Relaxed structures: PuCl3

One point defect at a time was put into PuCl3: Cl vacancy; Pu interstitial; He interstitial. The perfect cell has 24 atoms. In each cell the atoms and the lattice relaxed.

A neutral He interstitial in PuCl3 (P63/m), 24-atom cell, spin-polarized, relaxed in PBEsol:
{"group": "R-3", "cell": {"a": 12.694, "c": 12.431}, "sites": [["Cl", "18f", 0.0724, 0.2305, 0.7514], ["Cl", "18f", 0.0725, 0.2299, 0.4162], ["Cl", "18f", 0.0738, 0.2338, 0.0837], ["He", "3a", 0, 0, 0], ["Pu", "18f", 0.0001, 0.6678, 0.4161]]}
